Monoclinic CdPbHg6Se8 from first principles

This crystal was derived from CdHg3Se4 (Pmn21) by replacing 50% of the Cd by Pb in an ordered pattern.

How was it computed?
We optimised the atoms and lattice with plane-wave r2SCAN in VASP, keeping the symmetry. We then ran the hybrid HSE06 (VASP) on the result. For comparison we relaxed it with PBEsol (VASP).

Computing times, on virtual CPUs of a shared Intel Xeon server
Method | k-points | One run
r2SCAN (VASP) | 3×4×4 | not given
r2SCAN (GPAW) | 3×4×4 | 28 min on 8 CPUs
PBEsol (VASP) | 3×4×4 | not given
TASK (VASP) | 3×4×4 | not given
HSE06 (VASP) | 2×2×2 | not given
sX-LDA (VASP) | 2×2×2 | not given
One run is the wall time to compute the 16-atom cell from scratch, at fixed geometry with those k-points, plus any analysis of its bands, orbitals and charges, which differs between methods.

Spin-orbit coupling is left out of the properties listed below, though the crystal holds Hg and Pb.

Where are the atoms?
data_CdPbHg6Se8
_symmetry_space_group_name_H-M 'Pm'
_symmetry_Int_Tables_number 6
_cell_length_a 7.249
_cell_length_b 8.839
_cell_length_c 7.672
_cell_angle_alpha 90
_cell_angle_beta 90.44
_cell_angle_gamma 90
loop_
_atom_site_label
_atom_site_fract_x
_atom_site_fract_y
_atom_site_fract_z
Se1 0.3672 0 0.2026
Se2 0.8727 0.5 0.836
Se3 0.9174 0 0.8304
Se4 0.3704 0.5 0.1598
Se5 0.3685 0.2643 0.6568
Se6 0.873 0.2538 0.3285
Pb1 0.5065 0 0.8427
Cd1 0.001 0.5 0.1646
Hg1 0.9989 0 0.174
Hg2 0.501 0.5 0.8334
Hg3 0.5021 0.259 0.3337
Hg4 0.9973 0.2583 0.6593

What is known of its stability?
At 0 K, the machine-learned potential SevenNet-0+D3(BJ) finds a vibration that is very soft or unstable. Its r2SCAN energy of mixing from CdHg3Se4 and PbHg3Se4 in the Pmn21 structure is +4 meV/atom.

What does the calculation predict?
Property | Method and value
Band gap (eV) | r2SCAN gives 0.20, HSE06 gives 0.54, PBEsol gives 0.00
Formation energy (eV/atom) | r2SCAN gives −0.311, PBEsol gives −0.235
Volume per atom (Å³) | r2SCAN gives 30.72, PBEsol gives 30.00